Trigonal HfNb2 from first principles

The starting structure is that of Nb (Im-3m), with 1/3 of the Nb replaced by Hf in one ordered arrangement.

How was it computed?
The geometry is from PBEsol (420 eV cutoff) under symmetry constraints. Values from the machine-learned potential PET-OMAD-S follow a separate relaxation.

Computing times, on virtual CPUs of a shared Intel Xeon (Granite Rapids) server
Method | k-points | One run
PBEsol | 10×10×7 | 1.7 min on 1 CPU
r2SCAN+rVV10 | 10×10×7 | 2.3 min on 1 CPU
PET-OMAD-S | n/a | under 1 s on 1 CPU
One run is the wall time to compute the 6-atom cell from scratch, at fixed geometry with those k-points, plus any analysis of its bands, orbitals and charges, which differs between methods.

The density of states is a broadened average over interpolated bands, and can be 20% or more from the value at the Fermi level itself.

What does the calculation predict?
Formation energy (eV/atom): PBEsol gives 0.079, PET-OMAD-S gives 0.075
Volume per atom (Å³): PBEsol gives 18.65, PET-OMAD-S gives 18.66
Bulk modulus (GPa): PET-OMAD-S gives 123
Density of states at E_F (states/eV per atom): PBEsol gives 1.52
Highest phonon at Γ (cm⁻¹): PBEsol gives 190, PET-OMAD-S gives 179

It has no band gap in PBEsol, and the states at the Fermi level are mainly Nb d and Hf d.

What is known of its stability?
At 0 K, PBEsol finds almost no stiffness against one strain. In PBEsol it is unstable against its elements.

Where are the atoms?
The crystal is trigonal (P-3m1). Its primitive cell in JSON:
{"lattice_angstrom": [[4.7019, 0.0, 0.0], [-2.351, 4.072, 0.0], [0.0, 0.0, 5.8442]], "species": ["Nb", "Nb", "Nb", "Nb", "Hf", "Hf"], "fractional": [[0.0, 0.0, 0.0], [0.6667, 0.3333, 0.355], [0.0, 0.0, 0.5], [0.3333, 0.6667, 0.645], [0.6667, 0.3333, 0.8467], [0.3333, 0.6667, 0.1533]]}